Relaxed structures: ScGe2SbS5

Sheets with different numbers of (0001) layers were taken from layered ScGe2SbS5, stacked as in the bulk. Indices refer to the conventional cell of the ordered crystal (P3m1). Each sheet stands free in vacuum, and its atoms and in-plane lattice relaxed.

A sheet of ScGe2SbS5 (P3m1), 1 layer, relaxed in r2SCAN+rVV10:
9
Lattice="3.8026 0 0 -1.9013 3.2932 0 0 0 25.701" pbc="T T F"
S 0 2.195 6.667
Sb 0 0 8.121
S 1.901 1.098 9.992
Ge 0 2.195 11.511
S 0 0 13.09
Ge 1.901 1.098 14.621
S 0 2.195 16.212
Sc 0 0 17.905
S 1.901 1.098 19.065

A sheet of ScGe2SbS5 (P3m1), 2 layers, relaxed in r2SCAN+rVV10:
18
Lattice="3.8009 0 0 -1.9005 3.2917 0 0 0 41.1596" pbc="T T F"
S 0 2.194 6.68
Sb 0 0 8.134
S 1.9 1.097 10.005
Ge 0 2.194 11.522
S 0 0 13.103
Ge 1.9 1.097 14.628
S 0 2.194 16.228
Sc 0 0 17.908
S 1.9 1.097 19.08
S 0 2.194 22.106
Sb 0 0 23.56
S 1.9 1.097 25.44
Ge 0 2.194 26.956
S 0 0 28.541
Ge 1.9 1.097 30.07
S 0 2.194 31.664
Sc 0 0 33.357
S 1.9 1.097 34.518
